Magnetic moments of Mg3NiGa9Si5 (P-62m)

The starting structure is that of Mg3FeAl9Si5 (P-62m), with Fe replaced by Ni, and Al replaced by Ga.

Method
VASP relaxed the atoms and the lattice in PBE, with PBE PAW potentials (Mg, Si, Ni_pv, Ga_d), a 520 eV cutoff, Gaussian smearing of 0.1 eV and 5×5×4 k-points along the computed cell's own vectors. The spins are collinear and spin–orbit coupling is left out, so no moment has an orbital part. An atom's moment is the part within a sphere round it, so the atoms' moments needn't add up to the cell's.

Computing times, on virtual CPUs of a shared server
Method | k-points | Work | Runs | Total CPU time
PBE (VASP) | 5×5×4 | 1 cell of 18 atoms, relaxed | 5 | 46 min
A total includes any relaxation, mostly from another method's geometry, and further runs for band edges, spin states, other properties or references, whose cells and meshes can differ.

The PBE formation energy is against the pure elements, each relaxed by the same method, and has no fitted corrections. In a test on known compounds, such values lay typically 0.05 eV per atom from measured enthalpies, and over 0.18 in one case of ten. It doesn't show whether the crystal is stable against other compounds.

Structure
The crystal is hexagonal (P-62m). Its 18-atom cell in extended XYZ format, in Å:
18
Lattice="6.8168 0 0 -3.4084 5.9035 0 0 0 7.8154" pbc="T T T"
Mg 2.825 0 3.908
Mg -1.413 2.447 3.908
Mg 1.996 3.457 3.908
Si 3.408 1.968 1.845
Si 3.408 1.968 5.97
Si 0 0 3.908
Si 0 3.936 5.97
Si 0 3.936 1.845
Ni 0 0 0
Ga 2.112 3.657 0
Ga -1.297 2.246 0
Ga 5.089 0 5.97
Ga 2.594 0 0
Ga -2.545 4.408 5.97
Ga 5.089 0 1.846
Ga -2.545 4.408 1.846
Ga 0.864 1.496 5.97
Ga 0.864 1.496 1.846

Spin moments in μB, in the same order of atoms:
PBE: 0.00 0.00 0.00 0.00 0.00 0.00 0.00 0.00 0.00 0.00 0.00 0.00 0.00 0.00 0.00 0.00 0.00 0.00

Results
Property | Method and value
Net spin moment of the 18-atom cell | PBE gives 0.00 μB
Formation energy | PBE gives −0.004 eV/atom
Volume | PBE gives 17.47 Å³ per atom

In PBE the state given has no atom with a moment of 0.1 μB or more, and no gap or one of under 0.1 eV. Its spins started with sizes of 1.5 μB on Ni. The crystal was relaxed from a start with parallel spins. No antiparallel start was tried, and one might keep its moments. The relaxation kept the symmetry of the atoms and their starting spins. Any distortions of under 0.02 Å were then averaged out.